Ga3Al3N4P2 (P3m1)

The starting structure is that of GaN (P6_3mc), with 1/3 of the N replaced by P and 1/2 of the Ga replaced by Al in one ordered arrangement.

The geometry is from r2SCAN (VASP, 520 eV cutoff) under symmetry constraints. Values from PBEsol (VASP) and the machine-learned potential PET-OMat-S follow a separate relaxation.

Computing times, on virtual CPUs of a shared Intel Xeon server
Method | k-points | One run
r2SCAN (VASP) | 10×10×2 | 5.3 min on 1 CPU
PBEsol (VASP) | 10×10×2 | 3.2 min on 1 CPU
revTPSS (VASP) | 10×10×2 | 12 min on 1 CPU
HSE06 (VASP) | 10×10×2 | 20 min on 16 CPUs
PET-OMat-S | n/a | under 1 s on 1 CPU
One run is the wall time to compute the 12-atom cell from scratch, at fixed geometry with those k-points, plus any analysis of its bands, orbitals and charges, which differs between methods. HSE06 (VASP) takes its exact exchange from every second k-point along each axis.

The formation energy's elemental references include orthorhombic P. The density of states is a broadened average over interpolated bands, and can be 20% or more from the value at the Fermi level itself.

Trigonal, P3m1 (No. 156), with a = 3.352 Å, c = 16.715 Å
N 1c (2/3, 1/3, 0.3137), 1c (2/3, 1/3, 0.6085), 1b (1/3, 2/3, 0.4565), 1c (2/3, 1/3, 0.9614)
Al 1b (1/3, 2/3, 0.3429), 1b (1/3, 2/3, 0.6372), 1b (1/3, 2/3, 0.9901)
P 1b (1/3, 2/3, 0.1317), 1b (1/3, 2/3, 0.7793)
Ga 1c (2/3, 1/3, 0.1954), 1c (2/3, 1/3, 0.4903), 1c (2/3, 1/3, 0.8430)

Property | r2SCAN | PBEsol | PET-OMat-S
Formation energy (eV/atom) | −0.755 | −0.663 | −0.618
Volume per atom (Å³) | 13.56 | 13.52 | 13.82
Bulk modulus (GPa) | n/a | n/a | 126
Density of states within 0.4 eV of E_F (states/eV per atom) | 0.04 | 0.07 | n/a

It has no band gap in r2SCAN. It has none in HSE06 either.

At 0 K, PET-OMat-S finds no imaginary vibration in a supercell of 48 atoms.